Relaxed structures: Pd4GeSe8

One point defect at a time was put into Pd4GeSe8: Ge-on-Se antisite (3-fold site); Pd vacancy. The perfect cell has 26 atoms. Its lattice was held, and the atoms relaxed.

Pd4GeSe8 (I-4m2), relaxed in r2SCAN (VASP):
{"group": "I-4m2", "cell": {"a": 7.498, "c": 10.604}, "sites": [["Ge", "2a", 0, 0, 0], ["Pd", "8i", 0, 0.2402, 0.6198], ["Se", "8i", 0, 0.2338, 0.383], ["Se", "8i", 0, 0.2753, 0.8621]]}

Pd4GeSe8 (I-4m2), relaxed in PBEsol (GPAW):
{"group": "I-4m2", "cell": {"a": 7.441, "c": 10.524}, "sites": [["Ge", "2a", 0, 0, 0], ["Pd", "8i", 0, 0.2411, 0.6202], ["Se", "8i", 0, 0.2339, 0.3829], ["Se", "8i", 0, 0.2776, 0.8609]]}

A neutral Ge-on-Se antisite (3-fold site) in Pd4GeSe8 (I-4m2), 26-atom cell, relaxed in r2SCAN (VASP):
26
Lattice="0 5.3022 -5.3022 0 5.3022 5.3022 10.6044 0 0" pbc="T T T"
Ge 6.52 4.106 -4.106
Pd 6.608 6.592 -3.97
Pd 4.054 3.888 -3.888
Se 4.145 6.36 -3.935
Se 1.27 3.834 -3.834
Se 6.867 6.779 -1.476
Se 1.445 1.443 -1.443
Se 3.833 3.725 -1.369
Pd 1.297 4.048 -1.29
Se 9.428 4.108 -1.328
Se 1.331 6.59 -1.288
Pd 9.414 6.618 -1.316
Pd 6.608 9.272 -1.29
Pd 3.988 1.163 -1.163
Se 6.501 1.113 -1.113
Se 4.145 9.237 -1.057
Ge 5.238 5.432 -0.13
Ge 10.532 0.012 -0.012
Se 1.142 4.086 1.216
Se 6.705 4.083 1.219
Pd 9.248 4.14 1.163
Se 9.428 6.63 1.194
Pd 1.297 6.592 1.254
Se 9.142 1.549 1.423
Se 3.833 6.671 1.577
Se 9.142 3.879 3.753

A neutral Ge-on-Se antisite (3-fold site) in Pd4GeSe8 (I-4m2), 26-atom cell, relaxed in PBEsol (GPAW):
26
Lattice="0 5.2619 -5.2619 0 5.2619 5.2619 10.5238 0 0" pbc="T T T"
Ge 6.491 4.082 -4.082
Se 4.114 6.283 -3.882
Pd 6.56 6.567 -3.94
Se 1.315 3.79 -3.79
Pd 4.03 3.823 -3.823
Se 6.842 6.737 -1.475
Se 1.427 1.44 -1.44
Se 9.347 4.102 -1.351
Se 3.789 3.66 -1.336
Pd 1.29 4.009 -1.28
Se 1.343 6.536 -1.274
Pd 9.359 6.596 -1.334
Pd 6.56 9.202 -1.305
Pd 3.936 1.13 -1.13
Se 6.433 1.111 -1.111
Se 4.114 9.144 -1.021
Ge 5.183 5.402 -0.14
Ge 10.445 0.001 -0.001
Pd 9.161 4.128 1.134
Se 6.655 4.029 1.233
Se 1.119 4.059 1.203
Se 9.347 6.613 1.16
Pd 1.29 6.542 1.253
Se 9.065 1.581 1.402
Se 3.789 6.598 1.602
Se 9.065 3.86 3.681
